Computed properties of TaAl2C2 (P63/mmc)

This crystal was modelled from HfTi2C2 (P63/mmc; itself made from Ti3C2 by substitution) by replacing Hf by Ta, then replacing Ti by Al.

PBEsol: plane-wave DFT (GPAW), gave the structure
PET-OMat-S: machine-learned potential, relaxed for itself

Computing times, on virtual CPUs of a shared Intel Xeon server
Method | k-points | One run
PBEsol (GPAW) | 13×13×2 | 1.9 min on 2 CPUs
PET-OMat-S | n/a | under 1 s on 1 CPU
One run is the wall time to compute the 10-atom cell from scratch, at fixed geometry with those k-points, plus any analysis of its bands, orbitals and charges, which differs between methods.

The formation energy's elemental references include diamond-cubic C. The density of states is a broadened average over interpolated bands, and can be 20% or more from the value at the Fermi level itself.

data_TaAl2C2
_symmetry_space_group_name_H-M 'P63/mmc'
_symmetry_Int_Tables_number 194
_cell_length_a 3.109
_cell_length_b 3.109
_cell_length_c 14.601
_cell_angle_alpha 90
_cell_angle_beta 90
_cell_angle_gamma 120
loop_
_atom_site_label
_atom_site_fract_x
_atom_site_fract_y
_atom_site_fract_z
C1 0.3333 0.6667 0.0938
Al1 0.6667 0.3333 0.1602
Ta1 0 0 0

Method | Formation energy (eV/atom) | Volume per atom (Å³) | Bulk modulus (GPa) | Density of states at E_F (states/eV per atom)
PBEsol | −0.202 | 12.22 | n/a | 0.24
PET-OMat-S | −0.163 | 12.52 | 159 | n/a

It has no band gap in PBEsol.

At 0 K, PET-OMat-S finds no imaginary vibration in a supercell of 40 atoms.